Relaxed structures: TiFeTe

In TiFeTe, every Fe atom was replaced by Ru or Os. Each began in the structure of TiFeTe, and the atoms and the lattice relaxed within its symmetry.

TiFeTe (F-43m), relaxed in r2SCAN (our DFT code):
{"group": "F-43m", "cell": {"a": 5.844}, "sites": [["Fe", "4a", 0, 0, 0], ["Te", "4d", 0.25, 0.25, 0.75], ["Ti", "4c", 0.25, 0.25, 0.25]]}

TiFeTe (F-43m), relaxed in vdW-DF3-opt1 (Quantum ESPRESSO):
{"group": "F-43m", "cell": {"a": 5.845}, "sites": [["Fe", "4a", 0, 0, 0], ["Te", "4d", 0.25, 0.25, 0.75], ["Ti", "4c", 0.25, 0.25, 0.25]]}

TiFeTe (F-43m), relaxed in BLYP (Quantum ESPRESSO):
{"group": "F-43m", "cell": {"a": 5.994}, "sites": [["Fe", "4a", 0, 0, 0], ["Te", "4d", 0.25, 0.25, 0.75], ["Ti", "4c", 0.25, 0.25, 0.25]]}

TiFeTe (F-43m), relaxed in r2SCAN+rVV10 (VASP):
{"group": "F-43m", "cell": {"a": 5.832}, "sites": [["Fe", "4a", 0, 0, 0], ["Te", "4d", 0.25, 0.25, 0.75], ["Ti", "4c", 0.25, 0.25, 0.25]]}

TiRuTe (F-43m), relaxed in r2SCAN (our DFT code):
{"group": "F-43m", "cell": {"a": 6.103}, "sites": [["Ru", "4a", 0, 0, 0], ["Te", "4d", 0.25, 0.25, 0.75], ["Ti", "4c", 0.25, 0.25, 0.25]]}

TiRuTe (F-43m), relaxed in vdW-DF3-opt1 (Quantum ESPRESSO):
{"group": "F-43m", "cell": {"a": 6.102}, "sites": [["Ru", "4a", 0, 0, 0], ["Te", "4d", 0.25, 0.25, 0.75], ["Ti", "4c", 0.25, 0.25, 0.25]]}

TiRuTe (F-43m), relaxed in BLYP (Quantum ESPRESSO):
{"group": "F-43m", "cell": {"a": 6.25}, "sites": [["Ru", "4a", 0, 0, 0], ["Te", "4d", 0.25, 0.25, 0.75], ["Ti", "4c", 0.25, 0.25, 0.25]]}

TiRuTe (F-43m), relaxed in r2SCAN+rVV10 (VASP):
{"group": "F-43m", "cell": {"a": 6.092}, "sites": [["Ru", "4a", 0, 0, 0], ["Te", "4d", 0.25, 0.25, 0.75], ["Ti", "4c", 0.25, 0.25, 0.25]]}

TiOsTe (F-43m), relaxed in r2SCAN (our DFT code):
{"group": "F-43m", "cell": {"a": 6.135}, "sites": [["Os", "4a", 0, 0, 0], ["Te", "4d", 0.25, 0.25, 0.75], ["Ti", "4c", 0.25, 0.25, 0.25]]}

TiOsTe (F-43m), relaxed in vdW-DF3-opt1 (Quantum ESPRESSO):
{"group": "F-43m", "cell": {"a": 6.141}, "sites": [["Os", "4a", 0, 0, 0], ["Te", "4d", 0.25, 0.25, 0.75], ["Ti", "4c", 0.25, 0.25, 0.25]]}

TiOsTe (F-43m), relaxed in BLYP (Quantum ESPRESSO):
{"group": "F-43m", "cell": {"a": 6.283}, "sites": [["Os", "4a", 0, 0, 0], ["Te", "4d", 0.25, 0.25, 0.75], ["Ti", "4c", 0.25, 0.25, 0.25]]}

TiOsTe (F-43m), relaxed in r2SCAN+rVV10 (VASP):
{"group": "F-43m", "cell": {"a": 6.126}, "sites": [["Os", "4a", 0, 0, 0], ["Te", "4d", 0.25, 0.25, 0.75], ["Ti", "4c", 0.25, 0.25, 0.25]]}

TiRuTe (F-43m), held on the lattice of TiFeTe, relaxed in r2SCAN (our DFT code):
{"group": "F-43m", "cell": {"a": 5.844}, "sites": [["Ru", "4a", 0, 0, 0], ["Te", "4d", 0.25, 0.25, 0.75], ["Ti", "4c", 0.25, 0.25, 0.25]]}

TiRuTe (F-43m), held on the lattice of TiFeTe, relaxed in vdW-DF3-opt1 (Quantum ESPRESSO):
{"group": "F-43m", "cell": {"a": 5.845}, "sites": [["Ru", "4a", 0, 0, 0], ["Te", "4d", 0.25, 0.25, 0.75], ["Ti", "4c", 0.25, 0.25, 0.25]]}

TiRuTe (F-43m), held on the lattice of TiFeTe, relaxed in BLYP (Quantum ESPRESSO):
{"group": "F-43m", "cell": {"a": 5.994}, "sites": [["Ru", "4a", 0, 0, 0], ["Te", "4d", 0.25, 0.25, 0.75], ["Ti", "4c", 0.25, 0.25, 0.25]]}

TiRuTe (F-43m), held on the lattice of TiFeTe, relaxed in r2SCAN+rVV10 (VASP):
{"group": "F-43m", "cell": {"a": 5.832}, "sites": [["Ru", "4a", 0, 0, 0], ["Te", "4d", 0.25, 0.25, 0.75], ["Ti", "4c", 0.25, 0.25, 0.25]]}
